Relaxed structures: CS2

In CS2 at 0.5 GPa, every S atom was replaced by Se or Te. Each began in the structure of CS2, and the atoms and the lattice relaxed at 0.5 GPa within its symmetry.

CS2 (P42/mnm), at 0.5 GPa, relaxed in PBEsol+D3(BJ) (GPAW):
{"group": "P4_2/mnm", "cell": {"a": 4.913, "c": 5.502}, "sites": [["C", "2b", 0, 0, 0.5], ["S", "4g", 0.224, 0.224, 0.5]]}

CSe2 (P42/mnm), at 0.5 GPa, relaxed in PBEsol+D3(BJ) (GPAW):
{"group": "P4_2/mnm", "cell": {"a": 5.157, "c": 5.534}, "sites": [["C", "2b", 0, 0, 0.5], ["Se", "4g", 0.2329, 0.2329, 0.5]]}

CTe2 (P42/mnm), at 0.5 GPa, relaxed in r2SCAN+D3(BJ) (our DFT code):
{"group": "P4_2/mnm", "cell": {"a": 5.777, "c": 6.099}, "sites": [["C", "2b", 0, 0, 0.5], ["Te", "4g", 0.2324, 0.2324, 0.5]]}

CTe2 (P42/mnm), at 0.5 GPa, relaxed in rVV10 (our DFT code) (doubtful: it relaxed to a cell whose proportions differ from the given one's by over 8%):
{"group": "P4_2/mnm", "cell": {"a": 5.902, "c": 5.755}, "sites": [["C", "2b", 0, 0, 0.5], ["Te", "4g", 0.2306, 0.2306, 0.5]]}

CTe2 (P42/mnm), at 0.5 GPa, relaxed in PBEsol+D3(BJ) (GPAW):
{"group": "P4_2/mnm", "cell": {"a": 5.438, "c": 5.527}, "sites": [["C", "2b", 0, 0, 0.5], ["Te", "4g", 0.2476, 0.2476, 0.5]]}

CTe2 (P42/mnm), at 0.5 GPa, relaxed in HSE06+D3 (VASP):
{"group": "P4_2/mnm", "cell": {"a": 5.966, "c": 6.113}, "sites": [["C", "2b", 0, 0, 0.5], ["Te", "4g", 0.2242, 0.2242, 0.5]]}
